Computed properties of CdHgZnSe3 (C222)

This crystal was built from CdHgZnTe3 (Imm2; itself made from CdTe by substitution) by replacing Te by Se, then rearranging the Cd and Hg atoms into a pattern of space group C222.

PBEsol: plane-wave DFT (VASP), gave the structure
HSE06@PBE: hybrid DFT (GPAW), at the PBEsol geometry
PET-OMat-S: machine-learned potential, relaxed for itself
r2SCAN: meta-GGA DFT (VASP), at the PBEsol geometry

Computing times, on virtual CPUs of a shared server
Method | k-points | One run
PBEsol (VASP) | 4×4×4 | not given
r2SCAN (VASP) | 4×4×4 | not given
HSE06@PBE (GPAW) | 2×2×2 | 4.6 min on 4 CPUs
PET-OMat-S | n/a | under 1 s on 1 CPU
One run is the wall time to compute the 12-atom cell from scratch, at fixed geometry with those k-points, plus any analysis of its bands, orbitals and charges, which differs between methods.

Spin-orbit coupling is left out of the properties listed below, though the crystal holds Hg.

The crystal is orthorhombic, C222 (No. 21), with a = 5.926 Å, b = 18.054 Å, c = 5.924 Å. Its sites are Zn 2a (0, 0, 0), 2c (0, 1/2, 1/2); Cd 4h (0, 0.1617, 1/2); Hg 4g (0, 0.3388, 0); Se 8l (0.248, 0.0725, 0.252), 4k (1/4, 1/4, 0.747). Zn has 4 Se at 2.47 Å; Cd has 4 Se at 2.62 to 2.63 Å; Hg has 4 Se at 2.65 Å.

At 0 K, PET-OMat-S finds no imaginary vibration in a supercell of 48 atoms.

Property | Method and value
Band gap (eV) | PBEsol gives 0.06, HSE06@PBE gives 1.01, r2SCAN gives 0.58
Formation energy (eV/atom) | PBEsol gives −0.459, PET-OMat-S gives −0.493
Volume per atom (Å³) | PBEsol gives 26.41, PET-OMat-S gives 27.97
Bulk modulus (GPa) | PET-OMat-S gives 47

The PBEsol gap is so narrow that the bands may be crossed or inverted.